Relaxed structures: Sn2GeSiO8

One point defect at a time was put into Sn2GeSiO8: O vacancy (site 1 of 4); Sn vacancy; Si-on-Sn antisite. The perfect cell has 24 atoms. Its lattice was held, and the atoms relaxed.

A neutral O vacancy (site 1 of 4) in Sn2GeSiO8 (C2), 24-atom cell, relaxed in r2SCAN (VASP):
23
Lattice="0 7.0828 0 -7.0586 0 -0.0257 -3.5035 3.5414 7.5745" pbc="T T T"
Si -3.45 2.294 0.015
Si -7.099 5.962 0.092
O -4.809 3.16 0.237
O -3.248 1.354 1.308
O -6.825 5.007 1.351
Sn -2.013 6.916 1.578
Sn -5.748 3.475 1.903
O -3.409 5.592 2.14
O -7.028 2.072 2.323
O -8.552 7.21 3.461
O -4.896 3.805 3.618
Ge -3.47 4.843 3.707
Ge -7.197 8.233 3.816
O -2.051 3.838 3.969
O -5.705 7.322 4.015
O -3.53 5.715 5.244
O -7.326 9.075 5.362
Sn -8.365 3.619 5.719
Sn -4.761 7.161 5.696
O -7.067 4.986 6.195
O -3.847 8.799 6.268
O -9.449 3.512 7.359
O -5.665 6.808 7.374

A neutral O vacancy (site 1 of 4) in Sn2GeSiO8 (C2), 24-atom cell, relaxed in PBE (Quantum ESPRESSO):
23
Lattice="0 7.3752 0 -7.4079 0 -0.016 -3.6877 3.6876 7.6972" pbc="T T T"
Si -3.614 2.25 0.021
Si -7.449 6.09 0.089
O -4.953 3.137 0.371
O -3.277 1.268 1.263
O -7.057 5.13 1.322
Sn -1.993 7.155 1.612
Sn -5.947 3.632 1.973
O -3.439 5.869 2.198
O -7.323 2.311 2.434
O -8.871 7.614 3.484
O -5.106 4.138 3.668
Ge -3.633 5.144 3.778
Ge -7.548 8.685 3.885
O -2.254 4.072 4.097
O -6.03 7.779 4.102
O -3.756 6.092 5.284
O -7.788 9.498 5.454
Sn -8.86 3.741 5.83
Sn -5.104 7.436 5.783
O -7.566 5.129 6.305
O -4.202 9.084 6.414
O -6.032 6.942 7.425
O -10.038 10.923 7.422

A neutral Si-on-Sn antisite in Sn2GeSiO8 (C2), 24-atom cell, relaxed in r2SCAN (VASP):
24
Lattice="0 7.0828 0 -7.0586 0 -0.0257 -3.5035 3.5414 7.5745" pbc="T T T"
Si -0.114 5.974 0.049
Si -3.393 2.183 0.079
O -4.705 3.112 0.269
O -1.418 6.802 0.545
O -6.839 5.012 1.273
O -3.237 1.285 1.432
Sn -5.737 3.55 1.844
Si -2.335 7.082 1.848
O -3.311 5.815 2.185
O -6.917 2.088 2.291
O -1.535 7.299 3.25
O -4.801 3.888 3.514
Ge -3.399 4.918 3.695
Ge -7.179 8.207 3.709
O -1.967 3.935 3.931
O -5.82 7.148 4.039
O -3.482 5.801 5.205
O -7.372 8.989 5.27
Sn -8.339 3.559 5.692
Sn -4.825 7.126 5.718
O -3.884 8.759 6.204
O -7.023 4.861 6.28
O -9.441 3.444 7.285
O -5.58 6.654 7.442

A neutral Si-on-Sn antisite in Sn2GeSiO8 (C2), 24-atom cell, relaxed in PBE (Quantum ESPRESSO):
24
Lattice="0 7.3752 0 -7.4079 0 -0.016 -3.6877 3.6876 7.6972" pbc="T T T"
Si -0.117 6.111 0.037
Si -3.561 2.163 0.073
O -4.89 3.07 0.365
O -1.381 6.969 0.623
O -7.088 5.1 1.215
O -3.241 1.261 1.406
Sn -5.939 3.69 1.887
Si -2.326 7.368 1.888
O -3.347 6.131 2.267
O -7.23 2.317 2.406
O -8.925 7.689 3.26
O -5.002 4.204 3.531
Ge -3.575 5.225 3.77
Ge -7.542 8.657 3.786
O -2.162 4.199 4.061
O -6.17 7.587 4.124
O -3.749 6.151 5.264
O -7.857 9.415 5.355
Sn -8.843 3.693 5.799
Sn -5.152 7.428 5.801
O -4.204 9.064 6.323
O -7.483 4.962 6.414
O -10.001 10.845 7.358
O -5.97 6.83 7.471
